Relaxed structures: Cu2ZnSnSe4

Biaxial strain was applied to Cu2ZnSnSe4 in the (110) plane. Positive strain is tensile. The atoms and the rest of the lattice relaxed, so that the only stress is the imposed one.

Cu2ZnSnSe4 (I-4), relaxed in SG4 (VASP):
{"group": "I-4", "cell": {"a": 5.658, "c": 11.314}, "sites": [["Cu", "2a", 0, 0, 0], ["Cu", "2d", 0, 0.5, 0.75], ["Se", "8g", 0.2297, 0.2604, 0.8806], ["Sn", "2c", 0, 0.5, 0.25], ["Zn", "2b", 0, 0, 0.5]]}

Cu2ZnSnSe4 (I-4), +0.75% biaxial strain in the (110) plane, relaxed in r2SCAN (VASP):
{"group": "C2", "cell": {"a": 8.013, "b": 11.472, "c": 5.704, "beta": 134.6}, "sites": [["Cu", "2a", 0, 0.0005, 0], ["Cu", "2b", 0, 0.7505, 0.5], ["Se", "4c", 0.2335, 0.8791, 0.9746], ["Se", "4c", 0.2412, 0.6196, 0.5078], ["Sn", "2b", 0, 0.2507, 0.5], ["Zn", "2a", 0, 0.5009, 0]]}

Cu2ZnSnSe4 (I-4), +0.75% biaxial strain in the (110) plane, relaxed in PBEsol (VASP):
{"group": "C2", "cell": {"a": 7.959, "b": 11.412, "c": 5.667, "beta": 134.6}, "sites": [["Cu", "2a", 0, 0.0008, 0], ["Cu", "2b", 0, 0.7506, 0.5], ["Se", "4c", 0.2295, 0.8798, 0.969], ["Se", "4c", 0.2396, 0.6188, 0.5099], ["Sn", "2b", 0, 0.2507, 0.5], ["Zn", "2a", 0, 0.5007, 0]]}

Cu2ZnSnSe4 (I-4), +0.75% biaxial strain in the (110) plane, relaxed in SG4 (VASP):
{"group": "C2", "cell": {"a": 7.949, "b": 11.397, "c": 5.66, "beta": 134.59}, "sites": [["Cu", "2a", 0, 0.0009, 0], ["Cu", "2b", 0, 0.7506, 0.5], ["Se", "4c", 0.2296, 0.8797, 0.9693], ["Se", "4c", 0.2396, 0.6188, 0.5098], ["Sn", "2b", 0, 0.2507, 0.5], ["Zn", "2a", 0, 0.5007, 0]]}

Cu2ZnSnSe4 (I-4), +1.5% biaxial strain in the (110) plane, relaxed in r2SCAN (VASP):
{"group": "C2", "cell": {"a": 7.968, "b": 11.558, "c": 5.709, "beta": 134.23}, "sites": [["Cu", "2a", 0, 0.0011, 0], ["Cu", "2b", 0, 0.751, 0.5], ["Se", "4c", 0.2337, 0.8784, 0.9749], ["Se", "4c", 0.2414, 0.6191, 0.5078], ["Sn", "2b", 0, 0.2512, 0.5], ["Zn", "2a", 0, 0.5016, 0]]}

Cu2ZnSnSe4 (I-4), +1.5% biaxial strain in the (110) plane, relaxed in PBEsol (VASP):
{"group": "C2", "cell": {"a": 7.911, "b": 11.497, "c": 5.671, "beta": 134.2}, "sites": [["Cu", "2a", 0, 0.0016, 0], ["Cu", "2b", 0, 0.7512, 0.5], ["Se", "4c", 0.2294, 0.8791, 0.9692], ["Se", "4c", 0.2396, 0.6183, 0.5099], ["Sn", "2b", 0, 0.2513, 0.5], ["Zn", "2a", 0, 0.5012, 0]]}

Cu2ZnSnSe4 (I-4), +1.5% biaxial strain in the (110) plane, relaxed in SG4 (VASP):
{"group": "C2", "cell": {"a": 7.899, "b": 11.482, "c": 5.663, "beta": 134.19}, "sites": [["Cu", "2a", 0, 0.0017, 0], ["Cu", "2b", 0, 0.7513, 0.5], ["Se", "4c", 0.2296, 0.8789, 0.9695], ["Se", "4c", 0.2397, 0.6183, 0.5098], ["Sn", "2b", 0, 0.2513, 0.5], ["Zn", "2a", 0, 0.5012, 0]]}

Cu2ZnSnSe4 (I-4), +2.25% biaxial strain in the (110) plane, relaxed in r2SCAN (VASP):
{"group": "C2", "cell": {"a": 7.926, "b": 11.643, "c": 5.716, "beta": 133.87}, "sites": [["Cu", "2a", 0, 0.0021, 0], ["Cu", "2b", 0, 0.7516, 0.5], ["Se", "4c", 0.2336, 0.8778, 0.9752], ["Se", "4c", 0.2412, 0.6187, 0.5074], ["Sn", "2b", 0, 0.2517, 0.5], ["Zn", "2a", 0, 0.5017, 0]]}

Cu2ZnSnSe4 (I-4), +2.25% biaxial strain in the (110) plane, relaxed in PBEsol (VASP):
{"group": "C2", "cell": {"a": 7.864, "b": 11.582, "c": 5.676, "beta": 133.82}, "sites": [["Cu", "2a", 0, 0.0023, 0], ["Cu", "2b", 0, 0.7518, 0.5], ["Se", "4c", 0.2293, 0.8784, 0.9692], ["Se", "4c", 0.2396, 0.6178, 0.5099], ["Sn", "2b", 0, 0.2518, 0.5], ["Zn", "2a", 0, 0.5017, 0]]}

Cu2ZnSnSe4 (I-4), +2.25% biaxial strain in the (110) plane, relaxed in SG4 (VASP):
{"group": "C2", "cell": {"a": 7.85, "b": 11.567, "c": 5.667, "beta": 133.8}, "sites": [["Cu", "2a", 0, 0.0026, 0], ["Cu", "2b", 0, 0.752, 0.5], ["Se", "4c", 0.2295, 0.8782, 0.9698], ["Se", "4c", 0.2397, 0.6178, 0.5098], ["Sn", "2b", 0, 0.2518, 0.5], ["Zn", "2a", 0, 0.5017, 0]]}

Cu2ZnSnSe4 (I-4), +2.25% biaxial strain in the (110) plane, other dimensions held, relaxed in r2SCAN (VASP):
{"group": "C2", "cell": {"a": 8.061, "b": 11.643, "c": 5.765, "beta": 134.36}, "sites": [["Cu", "2a", 0, 0.0012, 0], ["Cu", "2b", 0, 0.7508, 0.5], ["Se", "4c", 0.2342, 0.8785, 0.9763], ["Se", "4c", 0.2416, 0.6196, 0.5072], ["Sn", "2b", 0, 0.2509, 0.5], ["Zn", "2a", 0, 0.5008, 0]]}

Cu2ZnSnSe4 (I-4), +2.25% biaxial strain in the (110) plane, other dimensions held, relaxed in PBEsol (VASP):
{"group": "C2", "cell": {"a": 8.011, "b": 11.582, "c": 5.728, "beta": 134.36}, "sites": [["Cu", "2a", 0, 0.9988, 0], ["Cu", "2b", 0, 0.7491, 0.5], ["Se", "4c", 0.2302, 0.8812, 0.49], ["Se", "4c", 0.2404, 0.6208, 0.9703], ["Sn", "2b", 0, 0.249, 0.5], ["Zn", "2a", 0, 0.4991, 0]]}

Cu2ZnSnSe4 (I-4), +2.25% biaxial strain in the (110) plane, other dimensions held, relaxed in SG4 (VASP):
{"group": "C2", "cell": {"a": 8.001, "b": 11.567, "c": 5.722, "beta": 134.36}, "sites": [["Cu", "2a", 0, 0.9987, 0], ["Cu", "2b", 0, 0.749, 0.5], ["Se", "4c", 0.2304, 0.8812, 0.4901], ["Se", "4c", 0.2406, 0.6209, 0.9708], ["Sn", "2b", 0, 0.249, 0.5], ["Zn", "2a", 0, 0.4991, 0]]}
